Relaxed structures: TaW2Mo3C6

Biaxial strain was applied to TaW2Mo3C6 in the (0001) plane. Positive strain is tensile. The atoms and the rest of the lattice relaxed, so that the only stress is the imposed one.

TaW2Mo3C6 (P3m1), -0.75% biaxial strain in the (0001) plane, relaxed in r2SCAN (VASP):
{"group": "P3m1", "cell": {"a": 2.912, "c": 17.088}, "sites": [["C", "1c", "2/3", "1/3", 0.0807], ["C", "1c", "2/3", "1/3", 0.2451], ["C", "1c", "2/3", "1/3", 0.4219], ["C", "1c", "2/3", "1/3", 0.5855], ["C", "1c", "2/3", "1/3", 0.7508], ["C", "1c", "2/3", "1/3", 0.916], ["Mo", "1a", 0, 0, 0.5015], ["Mo", "1a", 0, 0, 0.8336], ["Mo", "1a", 0, 0, 0.9989], ["Ta", "1a", 0, 0, 0.3335], ["W", "1a", 0, 0, 0.1649], ["W", "1a", 0, 0, 0.6676]]}

TaW2Mo3C6 (P3m1), -0.75% biaxial strain in the (0001) plane, relaxed in PBE (VASP):
{"group": "P3m1", "cell": {"a": 2.917, "c": 17.132}, "sites": [["C", "1c", "2/3", "1/3", 0.0806], ["C", "1c", "2/3", "1/3", 0.2451], ["C", "1c", "2/3", "1/3", 0.422], ["C", "1c", "2/3", "1/3", 0.5854], ["C", "1c", "2/3", "1/3", 0.751], ["C", "1c", "2/3", "1/3", 0.916], ["Mo", "1a", 0, 0, 0.5016], ["Mo", "1a", 0, 0, 0.8336], ["Mo", "1a", 0, 0, 0.9987], ["Ta", "1a", 0, 0, 0.3336], ["W", "1a", 0, 0, 0.1648], ["W", "1a", 0, 0, 0.6677]]}

TaW2Mo3C6 (P3m1), +0.75% biaxial strain in the (0001) plane, relaxed in r2SCAN (VASP):
{"group": "P3m1", "cell": {"a": 2.956, "c": 16.995}, "sites": [["C", "1c", "2/3", "1/3", 0.0808], ["C", "1c", "2/3", "1/3", 0.2452], ["C", "1c", "2/3", "1/3", 0.4217], ["C", "1c", "2/3", "1/3", 0.5856], ["C", "1c", "2/3", "1/3", 0.7507], ["C", "1c", "2/3", "1/3", 0.916], ["Mo", "1a", 0, 0, 0.5015], ["Mo", "1a", 0, 0, 0.8336], ["Mo", "1a", 0, 0, 0.9989], ["Ta", "1a", 0, 0, 0.3335], ["W", "1a", 0, 0, 0.1649], ["W", "1a", 0, 0, 0.6676]]}

TaW2Mo3C6 (P3m1), +0.75% biaxial strain in the (0001) plane, relaxed in PBE (VASP):
{"group": "P3m1", "cell": {"a": 2.961, "c": 17.037}, "sites": [["C", "1c", "2/3", "1/3", 0.0807], ["C", "1c", "2/3", "1/3", 0.2452], ["C", "1c", "2/3", "1/3", 0.4219], ["C", "1c", "2/3", "1/3", 0.5855], ["C", "1c", "2/3", "1/3", 0.7509], ["C", "1c", "2/3", "1/3", 0.9159], ["Mo", "1a", 0, 0, 0.5016], ["Mo", "1a", 0, 0, 0.8336], ["Mo", "1a", 0, 0, 0.9988], ["Ta", "1a", 0, 0, 0.3336], ["W", "1a", 0, 0, 0.1648], ["W", "1a", 0, 0, 0.6676]]}

TaW2Mo3C6 (P3m1), +1.5% biaxial strain in the (0001) plane, relaxed in r2SCAN (VASP):
{"group": "P3m1", "cell": {"a": 2.978, "c": 16.95}, "sites": [["C", "1c", "2/3", "1/3", 0.0809], ["C", "1c", "2/3", "1/3", 0.2452], ["C", "1c", "2/3", "1/3", 0.4217], ["C", "1c", "2/3", "1/3", 0.5857], ["C", "1c", "2/3", "1/3", 0.7506], ["C", "1c", "2/3", "1/3", 0.9159], ["Mo", "1a", 0, 0, 0.5015], ["Mo", "1a", 0, 0, 0.8336], ["Mo", "1a", 0, 0, 0.9989], ["Ta", "1a", 0, 0, 0.3336], ["W", "1a", 0, 0, 0.1649], ["W", "1a", 0, 0, 0.6676]]}

TaW2Mo3C6 (P3m1), +1.5% biaxial strain in the (0001) plane, relaxed in PBE (VASP):
{"group": "P3m1", "cell": {"a": 2.983, "c": 16.99}, "sites": [["C", "1c", "2/3", "1/3", 0.0807], ["C", "1c", "2/3", "1/3", 0.2452], ["C", "1c", "2/3", "1/3", 0.4218], ["C", "1c", "2/3", "1/3", 0.5855], ["C", "1c", "2/3", "1/3", 0.7508], ["C", "1c", "2/3", "1/3", 0.9159], ["Mo", "1a", 0, 0, 0.5016], ["Mo", "1a", 0, 0, 0.8336], ["Mo", "1a", 0, 0, 0.9987], ["Ta", "1a", 0, 0, 0.3336], ["W", "1a", 0, 0, 0.1647], ["W", "1a", 0, 0, 0.6677]]}

TaW2Mo3C6 (P3m1), +1.5% biaxial strain in the (0001) plane, other dimensions held, relaxed in r2SCAN (VASP):
{"group": "P3m1", "cell": {"a": 2.978, "c": 17.041}, "sites": [["C", "1c", "2/3", "1/3", 0.0809], ["C", "1c", "2/3", "1/3", 0.2451], ["C", "1c", "2/3", "1/3", 0.4218], ["C", "1c", "2/3", "1/3", 0.5857], ["C", "1c", "2/3", "1/3", 0.7506], ["C", "1c", "2/3", "1/3", 0.9159], ["Mo", "1a", 0, 0, 0.5015], ["Mo", "1a", 0, 0, 0.8336], ["Mo", "1a", 0, 0, 0.9989], ["Ta", "1a", 0, 0, 0.3335], ["W", "1a", 0, 0, 0.1649], ["W", "1a", 0, 0, 0.6676]]}

TaW2Mo3C6 (P3m1), +1.5% biaxial strain in the (0001) plane, other dimensions held, relaxed in PBE (VASP):
{"group": "P3m1", "cell": {"a": 2.983, "c": 17.084}, "sites": [["C", "1c", "2/3", "1/3", 0.0807], ["C", "1c", "2/3", "1/3", 0.2451], ["C", "1c", "2/3", "1/3", 0.4219], ["C", "1c", "2/3", "1/3", 0.5856], ["C", "1c", "2/3", "1/3", 0.7508], ["C", "1c", "2/3", "1/3", 0.9159], ["Mo", "1a", 0, 0, 0.5016], ["Mo", "1a", 0, 0, 0.8336], ["Mo", "1a", 0, 0, 0.9988], ["Ta", "1a", 0, 0, 0.3336], ["W", "1a", 0, 0, 0.1647], ["W", "1a", 0, 0, 0.6676]]}
